Relaxed structures: CoFe

One point defect at a time was put into CoFe: Fe vacancy; Co vacancy; Fe-on-Co antisite. The perfect cell has 32 atoms. Its lattice was held, and the atoms relaxed.

A neutral Co vacancy in CoFe (Pm-3m), 32-atom cell, spin-polarized, relaxed in PBEsol (VASP):
{"group": "Fm-3m", "cell": {"a": 11.196}, "sites": [["Co", "4a", 0, 0, 0], ["Co", "8c", 0.25, 0.25, 0.25], ["Co", "24d", 0, 0.25, 0.25], ["Co", "24e", 0, 0, 0.247], ["Fe", "32f", 0.1204, 0.1204, 0.3796], ["Fe", "32f", 0.126, 0.126, 0.126]]}
